Relaxed structures: TiW3Al2C2

In TiW3Al2C2, every W atom was replaced by Mo or Ta. Each began in the structure of TiW3Al2C2, and the atoms and the lattice relaxed within its symmetry.

TiMo3Al2C2 (P3m1), relaxed in r2SCAN:
{"group": "P3m1", "cell": {"a": 3.017, "c": 13.488}, "sites": [["Al", "1a", 0, 0, 0.249], ["Al", "1c", "2/3", "1/3", 0.7529], ["C", "1b", "1/3", "2/3", 0.0006], ["C", "1b", "1/3", "2/3", 0.4999], ["Mo", "1a", 0, 0, 0.9118], ["Mo", "1c", "2/3", "1/3", 0.0896], ["Mo", "1c", "2/3", "1/3", 0.411], ["Ti", "1a", 0, 0, 0.5851]]}

TiTa3Al2C2 (P3m1), relaxed in PBEsol:
{"group": "P3m1", "cell": {"a": 3.054, "c": 13.833}, "sites": [["Al", "1a", 0, 0, 0.251], ["Al", "1c", "2/3", "1/3", 0.7472], ["C", "1b", "1/3", "2/3", 0.5041], ["C", "1b", "1/3", "2/3", 0.9994], ["Ta", "1a", 0, 0, 0.9091], ["Ta", "1c", "2/3", "1/3", 0.0902], ["Ta", "1c", "2/3", "1/3", 0.4127], ["Ti", "1a", 0, 0, 0.5863]]}

TiTa3Al2C2 (P3m1), held on the lattice of TiW3Al2C2, relaxed in PBEsol:
{"group": "P3m1", "cell": {"a": 2.991, "c": 13.525}, "sites": [["Al", "1a", 0, 0, 0.2514], ["Al", "1c", "2/3", "1/3", 0.7459], ["C", "1b", "1/3", "2/3", 0.5053], ["C", "1b", "1/3", "2/3", 0.999], ["Ta", "1a", 0, 0, 0.9063], ["Ta", "1c", "2/3", "1/3", 0.0918], ["Ta", "1c", "2/3", "1/3", 0.4117], ["Ti", "1a", 0, 0, 0.5886]]}

TiTa3Al2C2 (P3m1), held on the lattice of TiW3Al2C2, relaxed in r2SCAN:
{"group": "P3m1", "cell": {"a": 2.998, "c": 13.591}, "sites": [["Al", "1a", 0, 0, 0.2513], ["Al", "1c", "2/3", "1/3", 0.7463], ["C", "1b", "1/3", "2/3", 0.5051], ["C", "1b", "1/3", "2/3", 0.9991], ["Ta", "1a", 0, 0, 0.9062], ["Ta", "1c", "2/3", "1/3", 0.0922], ["Ta", "1c", "2/3", "1/3", 0.4111], ["Ti", "1a", 0, 0, 0.5887]]}
